Relaxed structures: FePd5

Films of FePd5 with (010) faces were cut to different thicknesses. Each has the bulk's composition, and bare surfaces. The in-plane lattice was held at the bulk's, and all atoms relaxed.

The (010) surface of FePd5 (Cmmm), 5.7 Å film, spin-polarized, relaxed in PBEsol:
6
Lattice="3.8831 0 0 0 3.8291 0 0 0 16.7486" pbc="T T F"
Pd 0 0 6.549
Pd 1.942 1.915 6.539
Pd 1.942 0 8.374
Fe 0 1.915 8.374
Pd 0 0 10.2
Pd 1.942 1.915 10.209

The (010) surface of FePd5 (Cmmm), 11.4 Å film, spin-polarized, relaxed in PBEsol:
12
Lattice="3.8831 0 0 0 3.8291 0 0 0 22.4682" pbc="T T F"
Pd 0 0 6.545
Pd 1.942 1.915 6.537
Fe 0 1.915 8.338
Pd 1.942 0 8.376
Pd 0 0 10.225
Pd 1.942 1.915 10.253
Pd 1.942 0 12.215
Pd 0 1.915 12.243
Fe 0 0 14.13
Pd 1.942 1.915 14.092
Pd 1.942 0 15.931
Pd 0 1.915 15.924

The (010) surface of FePd5 (Cmmm), 17.2 Å film, spin-polarized, relaxed in PBEsol:
18
Lattice="3.8831 0 0 0 3.8291 0 0 0 28.1878" pbc="T T F"
Pd 0 0 6.542
Pd 1.942 1.915 6.537
Fe 0 1.915 8.338
Pd 1.942 0 8.375
Pd 0 0 10.228
Pd 1.942 1.915 10.248
Pd 1.942 0 12.217
Pd 0 1.915 12.244
Fe 0 0 14.094
Pd 1.942 1.915 14.094
Pd 0 1.915 15.944
Pd 1.942 0 15.971
Pd 1.942 1.915 17.939
Pd 0 0 17.96
Pd 1.942 0 19.813
Fe 0 1.915 19.85
Pd 0 0 21.645
Pd 1.942 1.915 21.651

The (010) surface of FePd5 (Cmmm), 22.9 Å film, spin-polarized, relaxed in PBEsol:
24
Lattice="3.8831 0 0 0 3.8291 0 0 0 33.9074" pbc="T T F"
Pd 0 0 6.535
Pd 1.942 1.915 6.529
Fe 0 1.915 8.329
Pd 1.942 0 8.368
Pd 0 0 10.222
Pd 1.942 1.915 10.242
Pd 1.942 0 12.21
Pd 0 1.915 12.239
Fe 0 0 14.089
Pd 1.942 1.915 14.091
Pd 0 1.915 15.943
Pd 1.942 0 15.967
Pd 1.942 1.915 17.941
Pd 0 0 17.964
Pd 1.942 0 19.817
Fe 0 1.915 19.818
Pd 0 0 21.669
Pd 1.942 1.915 21.698
Pd 1.942 0 23.666
Pd 0 1.915 23.685
Pd 1.942 1.915 25.54
Fe 0 0 25.578
Pd 1.942 0 27.378
Pd 0 1.915 27.373
